Relaxed structures: La3Au2Sn4

In La3Au2Sn4, every Au atom was replaced by Cu, Cd or Hg. Each began in the structure of La3Au2Sn4, and the atoms and the lattice relaxed within its symmetry.

La3Au2Sn4 (C2/m), relaxed in r2SCAN+rVV10 (our DFT code):
{"group": "C2/m", "cell": {"a": 12.004, "b": 4.691, "c": 9.102, "beta": 103.39}, "sites": [["Au", "4i", 0.0819, 0.5, 0.2597], ["La", "2a", 0, 0, 0], ["La", "4i", 0.1602, 0.5, 0.6658], ["Sn", "4i", 0.0772, 0, 0.4019], ["Sn", "4i", 0.2292, 0.5, 0.0781]]}

La3Au2Sn4 (C2/m), relaxed in HSEsol+SOC (our DFT code):
{"group": "C2/m", "cell": {"a": 11.866, "b": 4.659, "c": 9.034, "beta": 103.73}, "sites": [["Au", "4i", 0.0869, 0.5, 0.2644], ["La", "2a", 0, 0, 0], ["La", "4i", 0.1607, 0.5, 0.6657], ["Sn", "4i", 0.0751, 0, 0.4], ["Sn", "4i", 0.2267, 0.5, 0.075]]}

La3Au2Sn4 (C2/m), relaxed in optB88-vdW (SIESTA):
{"group": "C2/m", "cell": {"a": 12.107, "b": 4.772, "c": 9.18, "beta": 104.45}, "sites": [["Au", "4i", 0.0729, 0.5, 0.2505], ["La", "2a", 0, 0, 0], ["La", "4i", 0.1602, 0.5, 0.6636], ["Sn", "4i", 0.0813, 0, 0.406], ["Sn", "4i", 0.2355, 0.5, 0.0852]]}

La3Cu2Sn4 (C2/m), relaxed in PBEsol (our DFT code):
{"group": "C2/m", "cell": {"a": 11.677, "b": 4.559, "c": 8.898, "beta": 103.28}, "sites": [["Cu", "4i", 0.1079, 0.5, 0.2878], ["La", "2a", 0, 0, 0], ["La", "4i", 0.1582, 0.5, 0.6667], ["Sn", "4i", 0.0681, 0, 0.3854], ["Sn", "4i", 0.2109, 0.5, 0.0688]]}

La3Cu2Sn4 (C2/m), relaxed in r2SCAN+rVV10 (our DFT code):
{"group": "C2/m", "cell": {"a": 11.856, "b": 4.564, "c": 8.964, "beta": 102.16}, "sites": [["Cu", "4i", 0.1045, 0.5, 0.2846], ["La", "2a", 0, 0, 0], ["La", "4i", 0.1582, 0.5, 0.6659], ["Sn", "4i", 0.0677, 0, 0.3845], ["Sn", "4i", 0.2116, 0.5, 0.0704]]}

La3Cu2Sn4 (C2/m), relaxed in HSE06 (our DFT code):
{"group": "C2/m", "cell": {"a": 11.848, "b": 4.596, "c": 9.012, "beta": 102.97}, "sites": [["Cu", "4i", 0.112, 0.5, 0.2906], ["La", "2a", 0, 0, 0], ["La", "4i", 0.1585, 0.5, 0.6674], ["Sn", "4i", 0.0667, 0, 0.385], ["Sn", "4i", 0.2094, 0.5, 0.0662]]}

La3Cu2Sn4 (C2/m), relaxed in HSEsol+SOC (our DFT code):
{"group": "C2/m", "cell": {"a": 11.708, "b": 4.551, "c": 8.918, "beta": 103.07}, "sites": [["Cu", "4i", 0.1123, 0.5, 0.2907], ["La", "2a", 0, 0, 0], ["La", "4i", 0.1585, 0.5, 0.6674], ["Sn", "4i", 0.0669, 0, 0.385], ["Sn", "4i", 0.2097, 0.5, 0.0665]]}

La3Cu2Sn4 (C2/m), relaxed in optB88-vdW (SIESTA):
{"group": "C2/m", "cell": {"a": 11.97, "b": 4.635, "c": 9.001, "beta": 103.04}, "sites": [["Cu", "4i", 0.0845, 0.5, 0.2682], ["La", "2a", 0, 0, 0], ["La", "4i", 0.158, 0.5, 0.6645], ["Sn", "4i", 0.0739, 0, 0.3905], ["Sn", "4i", 0.2164, 0.5, 0.0772]]}

La3Cd2Sn4 (C2/m), relaxed in PBEsol (our DFT code) (doubtful: two programs disagree under PBEsol):
{"group": "C2/m", "cell": {"a": 11.868, "b": 4.775, "c": 9.202, "beta": 106.77}, "sites": [["Cd", "4i", 0.0818, 0.5, 0.256], ["La", "2a", 0, 0, 0], ["La", "4i", 0.1651, 0.5, 0.6718], ["Sn", "4i", 0.0812, 0, 0.4114], ["Sn", "4i", 0.2282, 0.5, 0.0704]]}

La3Cd2Sn4 (C2/m), relaxed in r2SCAN+rVV10 (our DFT code):
{"group": "C2/m", "cell": {"a": 12.115, "b": 4.751, "c": 9.254, "beta": 104.35}, "sites": [["Cd", "4i", 0.079, 0.5, 0.253], ["La", "2a", 0, 0, 0], ["La", "4i", 0.165, 0.5, 0.6709], ["Sn", "4i", 0.0814, 0, 0.4111], ["Sn", "4i", 0.232, 0.5, 0.0748]]}

La3Cd2Sn4 (C2/m), relaxed in HSE06 (our DFT code):
{"group": "C2/m", "cell": {"a": 12.106, "b": 4.787, "c": 9.276, "beta": 104.98}, "sites": [["Cd", "4i", 0.0844, 0.5, 0.2584], ["La", "2a", 0, 0, 0], ["La", "4i", 0.165, 0.5, 0.6728], ["Sn", "4i", 0.0789, 0, 0.4091], ["Sn", "4i", 0.2267, 0.5, 0.0684]]}

La3Cd2Sn4 (C2/m), relaxed in HSEsol+SOC (our DFT code):
{"group": "C2/m", "cell": {"a": 11.95, "b": 4.732, "c": 9.182, "beta": 105.16}, "sites": [["Cd", "4i", 0.0863, 0.5, 0.2601], ["La", "2a", 0, 0, 0], ["La", "4i", 0.1648, 0.5, 0.6725], ["Sn", "4i", 0.0777, 0, 0.4076], ["Sn", "4i", 0.2254, 0.5, 0.0675]]}

La3Cd2Sn4 (C2/m), relaxed in optB88-vdW (SIESTA):
{"group": "C2/m", "cell": {"a": 12.255, "b": 4.8, "c": 9.375, "beta": 103.99}, "sites": [["Cd", "4i", 0.0702, 0.5, 0.2413], ["La", "2a", 0, 0, 0], ["La", "4i", 0.1642, 0.5, 0.6659], ["Sn", "4i", 0.0874, 0, 0.4162], ["Sn", "4i", 0.2466, 0.5, 0.0884]]}

La3Hg2Sn4 (C2/m), relaxed in PBEsol (our DFT code):
{"group": "C2/m", "cell": {"a": 12.05, "b": 4.694, "c": 9.236, "beta": 103.64}, "sites": [["Hg", "4i", 0.0659, 0.5, 0.2368], ["La", "2a", 0, 0, 0], ["La", "4i", 0.1632, 0.5, 0.6656], ["Sn", "4i", 0.0857, 0, 0.4152], ["Sn", "4i", 0.2464, 0.5, 0.0887]]}

La3Hg2Sn4 (C2/m), relaxed in r2SCAN+rVV10 (our DFT code):
{"group": "C2/m", "cell": {"a": 12.279, "b": 4.666, "c": 9.318, "beta": 101.42}, "sites": [["Hg", "4i", 0.0646, 0.5, 0.2348], ["La", "2a", 0, 0, 0], ["La", "4i", 0.1629, 0.5, 0.6641], ["Sn", "4i", 0.0852, 0, 0.4144], ["Sn", "4i", 0.2479, 0.5, 0.0906]]}

La3Hg2Sn4 (C2/m), relaxed in HSE06 (our DFT code):
{"group": "C2/m", "cell": {"a": 12.294, "b": 4.684, "c": 9.337, "beta": 101.63}, "sites": [["Hg", "4i", 0.0666, 0.5, 0.2369], ["La", "2a", 0, 0, 0], ["La", "4i", 0.1629, 0.5, 0.6644], ["Sn", "4i", 0.0846, 0, 0.4141], ["Sn", "4i", 0.2476, 0.5, 0.0897]]}

La3Hg2Sn4 (C2/m), relaxed in HSEsol+SOC (our DFT code):
{"group": "C2/m", "cell": {"a": 12.132, "b": 4.631, "c": 9.207, "beta": 101.79}, "sites": [["Hg", "4i", 0.0689, 0.5, 0.2396], ["La", "2a", 0, 0, 0], ["La", "4i", 0.1628, 0.5, 0.665], ["Sn", "4i", 0.0841, 0, 0.4129], ["Sn", "4i", 0.2462, 0.5, 0.0888]]}

La3Hg2Sn4 (C2/m), relaxed in optB88-vdW (SIESTA):
{"group": "C2/m", "cell": {"a": 12.314, "b": 4.733, "c": 9.411, "beta": 102.31}, "sites": [["Hg", "4i", 0.0623, 0.5, 0.2324], ["La", "2a", 0, 0, 0], ["La", "4i", 0.1619, 0.5, 0.6643], ["Sn", "4i", 0.0884, 0, 0.4167], ["Sn", "4i", 0.2495, 0, 0.9062]]}

La3Cu2Sn4 (C2/m), held on the lattice of La3Au2Sn4, relaxed in r2SCAN (our DFT code):
{"group": "C2/m", "cell": {"a": 12.104, "b": 4.704, "c": 9.146, "beta": 102.97}, "sites": [["Cu", "4i", 0.1048, 0.5, 0.2858], ["La", "2a", 0, 0, 0], ["La", "4i", 0.1575, 0.5, 0.6665], ["Sn", "4i", 0.0683, 0, 0.3845], ["Sn", "4i", 0.2101, 0.5, 0.0691]]}

La3Cu2Sn4 (C2/m), held on the lattice of La3Au2Sn4, relaxed in PBEsol (our DFT code):
{"group": "C2/m", "cell": {"a": 11.82, "b": 4.692, "c": 9.046, "beta": 104.9}, "sites": [["Cu", "4i", 0.1097, 0.5, 0.2897], ["La", "2a", 0, 0, 0], ["La", "4i", 0.1578, 0.5, 0.6676], ["Sn", "4i", 0.0695, 0, 0.3864], ["Sn", "4i", 0.2089, 0.5, 0.0662]]}

La3Cu2Sn4 (C2/m), held on the lattice of La3Au2Sn4, relaxed in r2SCAN+rVV10 (our DFT code):
{"group": "C2/m", "cell": {"a": 12.003, "b": 4.692, "c": 9.103, "beta": 103.42}, "sites": [["Cu", "4i", 0.1063, 0.5, 0.2868], ["La", "2a", 0, 0, 0], ["La", "4i", 0.1578, 0.5, 0.6668], ["Sn", "4i", 0.0683, 0, 0.3848], ["Sn", "4i", 0.2099, 0.5, 0.0683]]}

La3Cu2Sn4 (C2/m), held on the lattice of La3Au2Sn4, relaxed in HSE06 (our DFT code):
{"group": "C2/m", "cell": {"a": 12.011, "b": 4.712, "c": 9.133, "beta": 103.73}, "sites": [["Cu", "4i", 0.1115, 0.5, 0.2906], ["La", "2a", 0, 0, 0], ["La", "4i", 0.1583, 0.5, 0.6678], ["Sn", "4i", 0.0675, 0, 0.3855], ["Sn", "4i", 0.2089, 0.5, 0.065]]}

La3Cu2Sn4 (C2/m), held on the lattice of La3Au2Sn4, relaxed in HSEsol+SOC (our DFT code):
{"group": "C2/m", "cell": {"a": 11.866, "b": 4.658, "c": 9.036, "beta": 103.71}, "sites": [["Cu", "4i", 0.1116, 0.5, 0.2906], ["La", "2a", 0, 0, 0], ["La", "4i", 0.1583, 0.5, 0.6675], ["Sn", "4i", 0.0675, 0, 0.3853], ["Sn", "4i", 0.2093, 0.5, 0.0657]]}

La3Cu2Sn4 (C2/m), held on the lattice of La3Au2Sn4, relaxed in optB88-vdW (SIESTA):
{"group": "C2/m", "cell": {"a": 12.109, "b": 4.771, "c": 9.18, "beta": 104.45}, "sites": [["Cu", "4i", 0.0935, 0.5, 0.2789], ["La", "2a", 0, 0, 0], ["La", "4i", 0.1576, 0.5, 0.6666], ["Sn", "4i", 0.0735, 0, 0.3903], ["Sn", "4i", 0.2105, 0.5, 0.0707]]}
